Relaxed structures: SnTiNb2S8

Sheets with different numbers of (100) layers were taken from layered SnTiNb2S8, stacked as in the bulk. Indices refer to the conventional cell of the ordered crystal (C2). Each sheet stands free in vacuum, and its atoms and in-plane lattice relaxed.

SnTiNb2S8 (C2), relaxed in BEEF-vdW (VASP) (doubtful: the cells may differ in a second way, such as a distortion that only some of them made, so their differences needn't come from the stated change):
{"group": "C2", "cell": {"a": 12.341, "b": 7.22, "c": 6.167, "beta": 90.14}, "sites": [["Nb", "2a", 0, 0.9995, 0], ["Nb", "2b", 0, 0.2293, 0.5], ["S", "4c", 0.1146, 0.5019, 0.6432], ["S", "4c", 0.115, 0.2405, 0.1738], ["S", "4c", 0.1176, 0.9983, 0.6675], ["S", "4c", 0.1177, 0.7695, 0.178], ["Sn", "2a", 0, 0.5107, 0], ["Ti", "2b", 0, 0.74, 0.5]]}

A sheet of SnTiNb2S8 (C2), 1 layer, relaxed in r2SCAN+D3(BJ) (our DFT code) (doubtful: the cells may differ in a second way, such as a distortion that only some of them made, so their differences needn't come from the stated change):
12
Lattice="7.1288 0 0 0 6.0963 0 0 0 15.8997" pbc="T T F"
S 5.387 1.041 6.533
S 1.666 1.079 6.499
S 3.556 3.958 6.547
S 0.03 4.054 6.504
Nb 0.004 0 7.95
Sn 3.489 0 7.95
Ti 1.83 3.048 7.95
Nb 5.478 3.048 7.95
S 0.03 2.043 9.396
S 3.556 2.138 9.353
S 1.666 5.018 9.4
S 5.387 5.056 9.367

A sheet of SnTiNb2S8 (C2), 1 layer, relaxed in rVV10 (our DFT code) (doubtful: the cells may differ in a second way, such as a distortion that only some of them made, so their differences needn't come from the stated change):
12
Lattice="7.261 0 0 0 6.2109 0 0 0 15.8997" pbc="T T F"
S 1.669 1.113 6.495
S 5.526 1.08 6.52
S 3.615 3.979 6.521
S 0.013 4.143 6.499
Nb 0.01 0 7.95
Sn 3.562 0 7.95
Ti 1.89 3.105 7.95
Nb 5.565 3.105 7.95
S 0.013 2.068 9.401
S 3.615 2.232 9.379
S 1.669 5.098 9.404
S 5.526 5.131 9.38

A sheet of SnTiNb2S8 (C2), 1 layer, relaxed in BEEF-vdW (VASP) (doubtful: the cells may differ in a second way, such as a distortion that only some of them made, so their differences needn't come from the stated change):
12
Lattice="7.2131 0 0 0 6.1613 0 0 0 15.8997" pbc="T T F"
S 1.662 1.094 6.494
S 5.475 1.066 6.532
S 3.592 3.963 6.533
S 0.013 4.109 6.497
Nb 0.007 0 7.95
Sn 3.529 0 7.95
Ti 1.88 3.081 7.95
Nb 5.559 3.081 7.95
S 0.013 2.052 9.402
S 3.592 2.199 9.367
S 1.662 5.067 9.405
S 5.475 5.095 9.368

A sheet of SnTiNb2S8 (C2), 1 layer, relaxed in HSE06+D3(BJ) (our DFT code) (doubtful: the cells may differ in a second way, such as a distortion that only some of them made, so their differences needn't come from the stated change):
12
Lattice="7.0184 0 0 0 5.9848 0 0 0 15.8997" pbc="T T F"
S 5.289 1.016 6.534
S 1.631 1.062 6.473
S 3.494 3.888 6.539
S 0.036 3.97 6.485
Nb 0.011 0 7.95
Sn 3.417 0 7.95
Ti 1.816 2.992 7.95
Nb 5.436 2.992 7.95
S 0.036 2.015 9.415
S 3.494 2.097 9.36
S 1.631 4.923 9.427
S 5.289 4.969 9.366

A sheet of SnTiNb2S8 (C2), 2 layers, relaxed in r2SCAN+D3(BJ) (our DFT code) (doubtful: the cells may differ in a second way, such as a distortion that only some of them made, so their differences needn't come from the stated change):
24
Lattice="7.1223 0 0 0 6.0915 0 0 0 21.5952" pbc="T T F"
S 1.633 1.092 6.458
S 5.401 1.067 6.519
S 3.558 3.945 6.515
S 0.025 4.042 6.465
Sn 3.483 0.025 7.837
Ti 1.828 3.036 7.904
Nb 7.112 5.993 7.935
Nb 5.484 3.063 7.993
S 3.553 2.13 9.318
S 0.039 2.034 9.364
S 1.694 5.03 9.351
S 5.362 5.079 9.359
S 1.801 1.029 12.236
S 5.255 1.077 12.244
S 3.6 4.074 12.231
S 7.115 3.978 12.277
Nb 1.923 3.045 13.602
Nb 3.551 0.114 13.66
Ti 5.389 3.072 13.692
Sn 7.044 6.082 13.758
S 3.586 2.065 15.13
S 7.12 2.163 15.081
S 1.84 5.04 15.076
S 5.194 5.016 15.137

A sheet of SnTiNb2S8 (C2), 2 layers, relaxed in rVV10 (our DFT code) (doubtful: the cells may differ in a second way, such as a distortion that only some of them made, so their differences needn't come from the stated change):
24
Lattice="7.3296 0 0 0 6.2806 0 0 0 21.5952" pbc="T T F"
S 7.294 4.102 6.441
S 1.629 1.151 6.534
S 3.638 4.012 6.487
S 5.602 1.14 6.552
Ti 1.971 3.211 7.841
Nb 7.317 6.038 7.795
Sn 3.595 0.017 7.88
Nb 5.645 3.035 8.164
S 1.678 5.166 9.329
S 5.606 5.213 9.344
S 0.019 2.06 9.396
S 3.649 2.295 9.378
S 7.313 4.003 12.217
S 3.684 4.237 12.2
S 1.942 1.084 12.251
S 5.343 1.131 12.266
Nb 1.98 3.262 13.431
Sn 7.26 0 13.715
Nb 3.653 0.26 13.8
Ti 5.636 3.087 13.754
S 1.937 5.157 15.043
S 7.303 2.285 15.109
S 5.294 5.146 15.061
S 3.629 2.195 15.154

A sheet of SnTiNb2S8 (C2), 2 layers, relaxed in BEEF-vdW (VASP) (doubtful: the cells may differ in a second way, such as a distortion that only some of them made, so their differences needn't come from the stated change):
24
Lattice="7.2946 0 0 0 6.2493 0 0 0 21.5952" pbc="T T F"
S 3.615 4.002 6.231
S 7.252 4.063 6.192
S 1.613 1.124 6.289
S 5.567 1.123 6.327
Sn 3.568 0.018 7.624
Ti 1.981 3.182 7.575
Nb 7.273 5.972 7.553
Nb 5.652 3.011 7.922
S 3.635 2.267 9.108
S 1.676 5.134 9.066
S 5.56 5.187 9.08
S 0.023 2.041 9.156
S 3.67 4.225 12.439
S 1.913 1.079 12.515
S 5.323 1.132 12.529
S 7.282 3.999 12.487
Nb 2.005 3.255 13.673
Nb 3.626 0.294 14.043
Ti 5.628 3.084 14.021
Sn 7.215 6.248 13.971
S 1.919 5.143 15.268
S 5.261 5.142 15.306
S 3.604 2.203 15.403
S 7.263 2.264 15.364

A sheet of SnTiNb2S8 (C2), 2 layers, relaxed in HSE06+D3(BJ) (our DFT code) (doubtful: the cells may differ in a second way, such as a distortion that only some of them made, so their differences needn't come from the stated change):
24
Lattice="6.9508 0 0 0 5.9662 0 0 0 21.5952" pbc="T T F"
S 1.56 1.071 6.444
S 3.476 3.876 6.543
S 0.051 3.954 6.457
S 5.308 1.08 6.567
Sn 3.399 0.068 7.759
Ti 1.779 2.85 7.956
Nb 6.829 5.727 8.041
Nb 5.421 3.157 8.069
S 1.74 4.938 9.327
S 0.02 1.982 9.408
S 3.462 2.038 9.356
S 5.184 5 9.566
S 1.709 0.982 12.029
S 6.937 3.944 12.239
S 3.496 4 12.187
S 5.216 1.044 12.269
Nb 1.946 2.825 13.526
Nb 3.354 0.255 13.554
Ti 5.255 3.132 13.639
Sn 6.874 5.914 13.836
S 1.832 4.902 15.028
S 3.526 2.028 15.138
S 0 2.106 15.052
S 5.036 4.911 15.152
